Relaxed structures: IrSn

The amount of Zr in IrSn was varied, by putting it in place of one Sn atom in cells of 48, 32 and 16 atoms. In each cell the atoms and the lattice relaxed.

IrSn (P63/mmc), relaxed in optB86b-vdW (VASP):
{"group": "P6_3/mmc", "cell": {"a": 4.002, "c": 5.651}, "sites": [["Ir", "2a", 0, 0, 0], ["Sn", "2c", "1/3", "2/3", 0.25]]}

IrSn (P63/mmc), relaxed in HISS (our DFT code):
{"group": "P6_3/mmc", "cell": {"a": 3.94, "c": 5.644}, "sites": [["Ir", "2a", 0, 0, 0], ["Sn", "2c", "1/3", "2/3", 0.25]]}

Zr substituting for Sn in IrSn (P63/mmc), 4.17% Zr, relaxed in r2SCAN (our DFT code):
{"group": "R32", "cell": {"a": 13.833, "c": 16.902}, "sites": [["Ir", "18f", 0.0002, 0.835, 0.5841], ["Ir", "18f", 0.0003, 0.8323, 0.7517], ["Ir", "18f", 0.0004, 0.8305, 0.9185], ["Ir", "18f", 0.0007, 0.3358, 0.9161], ["Sn", "6c", 0, 0, 0.3301], ["Sn", "9d", 0, 0.5014, 0], ["Sn", "9e", 0, 0.1658, 0.5], ["Sn", "9e", 0, 0.6708, 0.5], ["Sn", "18f", 0.0001, 0.1654, 0.1638], ["Sn", "18f", 0.0024, 0.499, 0.3332], ["Zr", "3a", 0, 0, 0]]}

Zr substituting for Sn in IrSn (P63/mmc), 4.17% Zr, relaxed in PBEsol (our DFT code):
{"group": "R3", "cell": {"a": 13.805, "c": 16.774}, "sites": [["Ir", "9b", 0.0001, 0.8349, 0.5006], ["Ir", "9b", 0.0003, 0.8325, 0.6682], ["Ir", "9b", 0.0003, 0.8309, 0.8351], ["Ir", "9b", 0.0008, 0.3358, 0.8329], ["Ir", "9b", 0.0025, 0.3341, 0.3338], ["Ir", "9b", 0.1643, 0.667, 0.6648], ["Ir", "9b", 0.1652, 0.165, 0.3327], ["Ir", "9b", 0.1658, 0.667, 0.8318], ["Sn", "3a", 0, 0, 0.247], ["Sn", "3a", 0, 0, 0.5862], ["Sn", "9b", 0, 0.166, 0.4167], ["Sn", "9b", 0, 0.5015, 0.9167], ["Sn", "9b", 0, 0.6702, 0.4166], ["Sn", "9b", 0.0001, 0.1656, 0.0806], ["Sn", "9b", 0.0023, 0.4991, 0.2499], ["Sn", "9b", 0.1656, 0.0001, 0.7527], ["Sn", "9b", 0.1658, 0.3357, 0.9168], ["Zr", "3a", 0, 0, 0.9166]]}

Zr substituting for Sn in IrSn (P63/mmc), 6.25% Zr, relaxed in r2SCAN (our DFT code):
{"group": "P-6m2", "cell": {"a": 7.993, "c": 11.263}, "sites": [["Ir", "2h", "1/3", "2/3", 0.1256], ["Ir", "2h", "1/3", "2/3", 0.3732], ["Ir", "6n", 0.331, 0.1655, 0.3753], ["Ir", "6n", 0.3407, 0.1703, 0.1247], ["Sn", "1b", 0, 0, 0.5], ["Sn", "2i", "2/3", "1/3", 0.258], ["Sn", "3j", 0.0021, 0.501, 0], ["Sn", "3k", 0.0029, 0.5014, 0.5], ["Sn", "6n", 0.1647, 0.3294, 0.2466], ["Zr", "1a", 0, 0, 0]]}

Zr substituting for Sn in IrSn (P63/mmc), 6.25% Zr, relaxed in PBEsol (our DFT code):
{"group": "P-6m2", "cell": {"a": 7.976, "c": 11.179}, "sites": [["Ir", "2h", "1/3", "2/3", 0.1253], ["Ir", "2h", "1/3", "2/3", 0.3735], ["Ir", "6n", 0.3311, 0.1655, 0.3751], ["Ir", "6n", 0.3392, 0.1696, 0.1246], ["Sn", "1b", 0, 0, 0.5], ["Sn", "2i", "2/3", "1/3", 0.2569], ["Sn", "3j", 0.0016, 0.5008, 0], ["Sn", "3k", 0.0022, 0.5011, 0.5], ["Sn", "6n", 0.1651, 0.3302, 0.2471], ["Zr", "1a", 0, 0, 0]]}

Zr substituting for Sn in IrSn (P63/mmc), 12.5% Zr, relaxed in r2SCAN (our DFT code):
{"group": "Fmm2", "cell": {"a": 8.008, "b": 11.254, "c": 13.871}, "sites": [["Ir", "8c", 0, 0.1259, 0.6263], ["Ir", "8c", 0, 0.127, 0.1213], ["Ir", "16e", 0.2421, 0.1243, 0.8765], ["Sn", "4a", 0, 0, 0.7902], ["Sn", "8b", 0.25, 0.25, 0.2105], ["Sn", "8c", 0, 0.2374, 0.4558], ["Sn", "8d", 0.2495, 0, 0.0433], ["Zr", "4a", 0, 0, 0.2893]]}

Zr substituting for Sn in IrSn (P63/mmc), 12.5% Zr, relaxed in PBEsol (our DFT code):
{"group": "Fmm2", "cell": {"a": 7.992, "b": 11.161, "c": 13.846}, "sites": [["Ir", "8c", 0, 0.1255, 0.6238], ["Ir", "8c", 0, 0.1263, 0.1279], ["Ir", "16e", 0.2435, 0.1244, 0.3739], ["Sn", "4a", 0, 0, 0.4595], ["Sn", "8b", 0.25, 0.25, 0.04], ["Sn", "8c", 0, 0.2392, 0.7936], ["Sn", "8d", 0.2497, 0, 0.2072], ["Zr", "4a", 0, 0, 0.9601]]}

Zr substituting for Sn in IrSn (P63/mmc), 12.5% Zr, relaxed in optB86b-vdW (VASP):
{"group": "Fmm2", "cell": {"a": 8.032, "b": 11.273, "c": 13.921}, "sites": [["Ir", "8c", 0, 0.1255, 0.6262], ["Ir", "8c", 0, 0.126, 0.1224], ["Ir", "16e", 0.244, 0.1242, 0.8759], ["Sn", "4a", 0, 0, 0.7906], ["Sn", "8b", 0.25, 0.25, 0.2099], ["Sn", "8c", 0, 0.2394, 0.4565], ["Sn", "8d", 0.2496, 0, 0.0427], ["Zr", "4a", 0, 0, 0.29]]}

Zr substituting for Sn in IrSn (P63/mmc), 12.5% Zr, relaxed in HSE06 (our DFT code):
{"group": "Fmm2", "cell": {"a": 7.938, "b": 11.306, "c": 13.769}, "sites": [["Ir", "8c", 0, 0.1259, 0.6233], ["Ir", "8c", 0, 0.1271, 0.1296], ["Ir", "16e", 0.24, 0.1245, 0.3731], ["Sn", "4a", 0, 0, 0.46], ["Sn", "8b", 0.25, 0.25, 0.0392], ["Sn", "8c", 0, 0.2353, 0.7944], ["Sn", "8d", 0.2497, 0, 0.2068], ["Zr", "4a", 0, 0, 0.9609]]}

Zr substituting for Sn in IrSn (P63/mmc), 12.5% Zr, relaxed in HISS (our DFT code):
{"group": "Fmm2", "cell": {"a": 7.885, "b": 11.32, "c": 13.681}, "sites": [["Ir", "8c", 0, 0.1264, 0.6271], ["Ir", "8c", 0, 0.1282, 0.1187], ["Ir", "16e", 0.2364, 0.1246, 0.8778], ["Sn", "4a", 0, 0, 0.7891], ["Sn", "8b", 0.25, 0.25, 0.2117], ["Sn", "8c", 0, 0.2313, 0.4544], ["Sn", "8d", 0.2499, 0, 0.0438], ["Zr", "4a", 0, 0, 0.2882]]}
